Relaxed structures: SrNa2S2

In SrNa2S2, a fraction x of the S atoms was replaced by Se. Every composition used one cell of 10 atoms with 4 of these sites, and the atoms and the lattice relaxed.

SrNa2S2 (P-3m1), relaxed in PBEsol (GPAW):
{"group": "P-3m1", "cell": {"a": 4.407, "c": 7.186}, "sites": [["Na", "2d", "1/3", "2/3", 0.6287], ["S", "2d", "1/3", "2/3", 0.2301], ["Sr", "1a", 0, 0, 0]]}

SrNa2S2 (started in P-3m1), relaxed in BEEF-vdW (VASP):
{"group": "C2/m", "cell": {"a": 7.748, "b": 4.462, "c": 7.318, "beta": 90.05}, "sites": [["Na", "4i", 0.1654, 0.5, 0.6267], ["S", "4i", 0.1671, 0.5, 0.2333], ["Sr", "2a", 0, 0, 0]]}

Sr2Na4SeS3 (Cm), relaxed in BEEF-vdW (VASP):
{"group": "Cm", "cell": {"a": 16.727, "b": 4.514, "c": 7.827, "beta": 117.87}, "sites": [["Na", "2a", 0.1834, 0, 0.5185], ["Na", "2a", 0.1853, 0.5, 0.0172], ["Na", "2a", 0.3118, 0.5, 0.4699], ["Na", "2a", 0.3125, 0, 0.9877], ["S", "2a", 0.117, 0, 0.7844], ["S", "2a", 0.1171, 0.5, 0.2829], ["S", "2a", 0.3851, 0.5, 0.218], ["Se", "2a", 0.3829, 0, 0.7166], ["Sr", "2a", 0.002, 0.5, 0.498], ["Sr", "2a", 0.0029, 0, 0.0068]]}

Sr2Na4SeS3 (Cm), relaxed in r2SCAN (VASP):
{"group": "Cm", "cell": {"a": 16.535, "b": 4.473, "c": 7.746, "beta": 117.85}, "sites": [["Na", "2a", 0.184, 0, 0.5194], ["Na", "2a", 0.185, 0.5, 0.0146], ["Na", "2a", 0.3116, 0.5, 0.4703], ["Na", "2a", 0.3126, 0, 0.9886], ["S", "2a", 0.1169, 0, 0.784], ["S", "2a", 0.1175, 0.5, 0.2831], ["S", "2a", 0.3849, 0.5, 0.2181], ["Se", "2a", 0.3828, 0, 0.717], ["Sr", "2a", 0.0018, 0.5, 0.498], ["Sr", "2a", 0.0029, 0, 0.0068]]}

SrNa2SeS (C2/m), relaxed in BEEF-vdW (VASP):
{"group": "C2/m", "cell": {"a": 16.92, "b": 4.56, "c": 7.907, "beta": 117.84}, "sites": [["Na", "4i", 0.1861, 0.5, 0.0084], ["Na", "4i", 0.1865, 0, 0.5321], ["S", "4i", 0.1155, 0, 0.7835], ["Se", "4i", 0.1177, 0.5, 0.2836], ["Sr", "2a", 0, 0, 0], ["Sr", "2d", 0, 0.5, 0.5]]}

SrNa2SeS (C2/m), relaxed in r2SCAN (VASP):
{"group": "C2/m", "cell": {"a": 16.717, "b": 4.517, "c": 7.825, "beta": 117.84}, "sites": [["Na", "4i", 0.1857, 0.5, 0.0092], ["Na", "4i", 0.1858, 0, 0.5283], ["S", "4i", 0.1155, 0, 0.7829], ["Se", "4i", 0.1179, 0.5, 0.2834], ["Sr", "2a", 0, 0, 0], ["Sr", "2d", 0, 0.5, 0.5]]}

Sr2Na4Se3S (Cm), relaxed in BEEF-vdW (VASP):
{"group": "Cm", "cell": {"a": 17.075, "b": 4.614, "c": 7.997, "beta": 117.89}, "sites": [["Na", "2a", 0.1834, 0, 0.5081], ["Na", "2a", 0.1853, 0.5, 0.0273], ["Na", "2a", 0.3114, 0.5, 0.481], ["Na", "2a", 0.3128, 0, 0.9767], ["S", "2a", 0.116, 0.5, 0.2829], ["Se", "2a", 0.1178, 0, 0.7841], ["Se", "2a", 0.384, 0.5, 0.2182], ["Se", "2a", 0.3845, 0, 0.717], ["Sr", "2a", 0.0021, 0.5, 0.4979], ["Sr", "2a", 0.0028, 0, 0.0068]]}

Sr2Na4Se3S (Cm), relaxed in r2SCAN (VASP):
{"group": "Cm", "cell": {"a": 16.866, "b": 4.562, "c": 7.903, "beta": 117.88}, "sites": [["Na", "2a", 0.183, 0, 0.5077], ["Na", "2a", 0.1857, 0.5, 0.0275], ["Na", "2a", 0.311, 0.5, 0.4808], ["Na", "2a", 0.3136, 0, 0.9777], ["S", "2a", 0.1158, 0.5, 0.2825], ["Se", "2a", 0.1182, 0, 0.7846], ["Se", "2a", 0.3839, 0.5, 0.2184], ["Se", "2a", 0.3841, 0, 0.7164], ["Sr", "2a", 0.0021, 0.5, 0.4985], ["Sr", "2a", 0.0026, 0, 0.0059]]}

SrNa2Se2 (started in P-3m1), relaxed in BEEF-vdW (VASP):
{"group": "C2/m", "cell": {"a": 8.076, "b": 4.666, "c": 7.617, "beta": 90.0}, "sites": [["Na", "4i", 0.1665, 0.5, 0.3726], ["Se", "4i", 0.1667, 0.5, 0.7675], ["Sr", "2a", 0, 0, 0]]}
